Tetragonal RuPtPdNi5 from first principles

RuPtPdNi5 was derived from FePtPdNi5 (P4/mmm; itself made from Ni3Fe by substitution) by replacing Fe by Ru.

The geometry is from PBEsol (VASP, 500 eV cutoff) under symmetry constraints. Single-point runs followed with rSCAN (Quantum ESPRESSO). Values from the machine-learned potential PET-OMat-S and LDA (Quantum ESPRESSO) follow a separate relaxation.

Computing times, on virtual CPUs of a shared Intel Xeon server
Method | k-points | One run
PBEsol (VASP) | 10×10×5 | not given
LDA (Quantum ESPRESSO) | 10×10×5 | 95 s on 8 CPUs
rSCAN (Quantum ESPRESSO) | 10×10×5 | 8.5 min on 12 CPUs
TM (VASP) | 10×10×5 | not given
PET-OMat-S | n/a | under 1 s on 1 CPU
PBEsol+DMFT (w2dynamics) | 12×12×6 | not given
One run is the wall time to compute the 8-atom cell from scratch, at fixed geometry with those k-points, plus any analysis of its bands, orbitals and charges, which differs between methods. DMFT's k-points and times are for primitive cells, which can have fewer atoms, and one run covers its bands and all the iterations of its loop.

The properties listed below are for a state with no moment on Ni. The density of states is a broadened average over interpolated bands, and can be 20% or more from the value at the Fermi level itself.

The crystal is tetragonal (P4/mmm). Its primitive cell in JSON:
{"lattice_angstrom": [[3.6676, 0.0, 0.0], [0.0, 3.6676, 0.0], [0.0, 0.0, 7.0816]], "species": ["Ru", "Ni", "Ni", "Ni", "Ni", "Ni", "Pd", "Pt"], "fractional": [[0.0, 0.0, 0.5], [0.0, 0.5, 0.7361], [0.5, 0.0, 0.7361], [0.0, 0.5, 0.2639], [0.5, 0.0, 0.2639], [0.5, 0.5, 0.5], [0.5, 0.5, 0.0], [0.0, 0.0, 0.0]]}

Property | Method and value
Formation energy (eV/atom) | PBEsol gives 0.053, PET-OMat-S gives 0.053, LDA gives 0.058
Volume per atom (Å³) | PBEsol gives 11.91, PET-OMat-S gives 12.44, LDA gives 11.59
Bulk modulus (GPa) | PET-OMat-S gives 189
Density of states at E_F (states/eV per atom) | PBEsol gives 1.58, rSCAN gives 1.43, LDA gives 1.49

It has no band gap in PBEsol, and the states at the Fermi level are mainly Ni d. Dynamical mean-field theory (PBEsol+DMFT in w2dynamics; U = 8.5 eV and J = 0.93 eV on Ni d; U = 5.1 eV and J = 0.7 eV on Pd d; U = 4.7 eV and J = 0.62 eV on Ru d) describes the paramagnet at 600 K. Such results depend on U and J. The paramagnet is a Fermi liquid. It has a mass enhancement of 1.7 and no large unscreened d moment.

At 0 K, PET-OMat-S finds no imaginary vibration in a supercell of 32 atoms. In PBEsol it is unstable against its elements.